Magnetic moments of Cr3SbO7 (R3m)

The starting structure is that of Ga3PO7 (R3m), with Ga replaced by Cr, and P replaced by Sb.

VASP relaxed the atoms and the lattice in PBE+U, with PBE PAW potentials (O, Cr_pv, Sb), a 520 eV cutoff, Gaussian smearing of 0.05 eV, U = 3.7 eV on Cr d and 5×5×5 k-points along the computed cell's own vectors. r2SCAN was run once at that geometry, with no U, from the same starting spins. Its potential for Cr has the 3p shell in the core. The spins are collinear and spin–orbit coupling is left out, so no moment has an orbital part. An atom's moment is the part within a sphere round it, so the atoms' moments needn't add up to the cell's. In a test, such moments on V to Ni lay typically 0.2 to 0.4 μB from measured ordered moments. In a test, a search of spin orders like the one below ended with antiparallel spins for three in four known antiferromagnets, and with parallel ones for seven in eight ferromagnets.

Computing times, on virtual CPUs of a shared Intel Xeon server
Method | k-points | Work | Runs | Total CPU time
PBE+U (VASP) | 5×5×5 | 1 cell of 11 atoms, relaxed | 7 | 1.7 h
r2SCAN (VASP) | 5×5×5 | 1 cell of 11 atoms, fixed geometry | 1 | 5.7 min
A total includes any relaxation, mostly from another method's geometry, and further runs for band edges, spin states, other properties or references, whose cells and meshes can differ.

A machine-learned potential finds that the relaxed structure, once disturbed, distorts and gains about 140 meV per atom or more. The PBE+U formation energy is against the pure elements, each relaxed by the same method but with no U on Cr. It includes the fitted corrections of Wang et al. (2021) that the Materials Project uses: −0.687 eV for each O and −1.999 eV for each Cr. In a test on known compounds, such values lay typically 0.05 eV per atom from measured enthalpies, and over 0.18 in one case of ten. It doesn't show whether the crystal is stable against other compounds.

The crystal is trigonal (R3m). Its 11-atom cell in fractional coordinates:
a, b, c = 5.429, 5.429, 5.429 Å; α, β, γ = 102.28°, 102.28°, 102.28°
O 0.3056 0.3056 0.9215
O 0.721 0.3659 0.721
O 0.721 0.721 0.3659
O 0.3056 0.9215 0.3056
O 0.9215 0.3056 0.3056
O 0.8784 0.8784 0.8784
O 0.3659 0.721 0.721
Cr 0.5976 0.5976 0.9636
Cr 0.5976 0.9636 0.5976
Cr 0.9636 0.5976 0.5976
Sb 0.1538 0.1538 0.1538

Spin moments in μB, in the same order of atoms:
PBE+U: 0.00 −0.07 −0.07 0.00 0.00 −0.04 −0.07 2.97 2.97 2.97 0.04
r2SCAN: 0.02 −0.06 −0.06 0.02 0.02 −0.02 −0.06 2.92 2.92 2.92 0.06

Property | Method and value
Net spin moment of the 11-atom cell | PBE+U gives 9.00 μB, r2SCAN gives 9.00 μB
Formation energy | PBE+U gives −1.887 eV/atom
Volume | PBE+U gives 13.37 Å³ per atom

In PBE+U the state given has parallel spins, and a gap at the computed k-points. Its spins started with sizes of 4 μB on Cr. The crystal was first relaxed from a start with parallel spins, and two other patterns of signs were then tried at that geometry. The first state is the one given. The nearest other had antiparallel spins that cancel, and lay 14 meV per atom of Cr above it. An order that wasn't tried may lie lower. The relaxation kept the symmetry of the atoms and their starting spins. Any distortions of under 0.02 Å were then averaged out.